Computed properties of Ga5Al2As7 (R3m)

The starting structure is that of GaAs (F-43m), with 2/7 of the Ga replaced by Al in one ordered arrangement.

Method
Structure relaxed by r2SCAN in our DFT code. Also run on that structure: G0W0@r2SCAN (VASP).

Computing times, on virtual CPUs of a shared AMD EPYC server
Method | k-points | One run
r2SCAN (our DFT code) | 7×7×7 | 2.9 min on 2 CPUs
TASK (VASP) | 7×7×7 | not given
SCAN (VASP) | 7×7×7 | not given
HSE06 (our DFT code) | 4×4×4 | 2.6 min on 4 CPUs
B1WC (VASP) | 4×4×4 | not given
G0W0@r2SCAN (VASP) | 3×3×3 | not given
One run is the wall time to compute the 14-atom cell from scratch, at fixed geometry with those k-points, plus any analysis of its bands, orbitals and charges, which differs between methods.

The G0W0@r2SCAN gap is rough, as its basis and k-mesh aren't fully converged. For the thermal conductivity, force constants were fitted to randomly displaced supercells, with k-meshes of their own, for the phonons' Boltzmann equation with three-phonon, four-phonon and isotope scattering. The crystal is perfect, ordered and at its 0 K volume, and conduction and scattering by electrons are left out. With r2SCAN or PBEsol, half of about 90 measured crystals came within a fifth and nine in ten within a factor of 2, not counting the softest and most anharmonic, for which no value is given. Where no program gave Born charges under r2SCAN, PBEsol's were used, which in eleven tests changed a value by up to 4%. A random alloy can conduct several times less than an ordered one, and tens of times less if its masses differ widely. A learned potential lacks long-range dipole forces, and is typically 10 to 25% from DFT.

Structure
Trigonal, R3m (No. 160, hexagonal axes), with a = 4.010 Å, c = 68.722 Å
Al 3a (0, 0, 0.7142), 3a (0, 0, 0.8571)
Ga 3a (0, 0, 0.0000), 3a (0, 0, 0.4286), 3a (0, 0, 0.1428), 3a (0, 0, 0.5715), 3a (0, 0, 0.2857)
As 3a (0, 0, 0.0357), 3a (0, 0, 0.7500), 3a (0, 0, 0.4643), 3a (0, 0, 0.1786), 3a (0, 0, 0.8929), 3a (0, 0, 0.6072), 3a (0, 0, 0.3214)

Properties
Method | Band gap (eV) | Formation energy (eV/atom) | Volume per atom (Å³) | Mean lattice thermal conductivity at 300 K (W/(m K))
r2SCAN | 1.20 | −0.506 | 22.79 | 34.2
G0W0@r2SCAN | 1.73 | n/a | n/a | n/a

In r2SCAN the gap is direct; the valence edge is mainly As p; the conduction edge is mainly Ga s and As s. rVV10 in the program VASP disagrees on the band gap, giving 0.54 eV. PBEsol in our DFT code disagrees on the formation energy, giving −0.348 eV/atom.

Experiment
The measured band gap is 1.81 eV (Liu et al., 2024; one of 2 reports; on samples of about this composition whose sites are disordered), while G0W0@r2SCAN gives 1.73 eV.

Stability
At 0 K, r2SCAN finds no imaginary vibration at the zone centre.